Relaxed structures: Li2TaNbO6

Shear strain was applied to Li2TaNbO6 between [1-100] and [11-20]. The strain is the decrease of the right angle between them, in hundredths of a radian. Only the atoms relaxed in the strained cells.

Li2TaNbO6 (R3), +1.5% shear strain between [1-100] and [11-20], relaxed in PBEsol (VASP):
10
Lattice="-1.5024 -2.58 -4.5977 -1.4639 2.5578 -4.5977 2.9663 0.0222 -4.5977" pbc="T T T"
Li -0.005 0.001 -9.903
O 0.155 -1.555 -8.26
O -1.436 0.628 -8.26
O 1.279 0.939 -8.249
Ta -0.007 -0.012 -6.894
O -1.33 -1.011 -5.958
O 1.532 -0.63 -5.954
O -0.201 1.65 -5.965
Nb -1.456 2.545 -4.587
Li 0.005 0.004 -2.962

Li2TaNbO6 (R3), +3% shear strain between [1-100] and [11-20], relaxed in PBEsol (VASP):
10
Lattice="-1.5217 -2.5911 -4.5977 -1.4446 2.5466 -4.5977 2.9663 0.0445 -4.5977" pbc="T T T"
Li -0.009 0.002 -9.901
O 0.143 -1.547 -8.264
O -1.435 0.62 -8.265
O 1.288 0.95 -8.243
Ta -0.013 -0.025 -6.894
O -1.337 -1.015 -5.957
O -0.191 1.651 -5.972
O 1.529 -0.618 -5.949
Nb -1.429 2.521 -4.586
Li 0.01 0.006 -2.961

Li2TaNbO6 (R3), +4.5% shear strain between [1-100] and [11-20], relaxed in PBEsol (VASP):
10
Lattice="-1.541 -2.6023 -4.5977 -1.4254 2.5355 -4.5977 2.9663 0.0667 -4.5977" pbc="T T T"
Li -0.014 0.005 -9.899
O 0.131 -1.54 -8.267
O -1.434 0.612 -8.269
O 1.299 0.961 -8.238
Ta -0.021 -0.036 -6.893
O -1.344 -1.018 -5.956
O -0.18 1.652 -5.981
O 1.526 -0.605 -5.943
Nb -1.403 2.497 -4.586
Li 0.015 0.008 -2.96
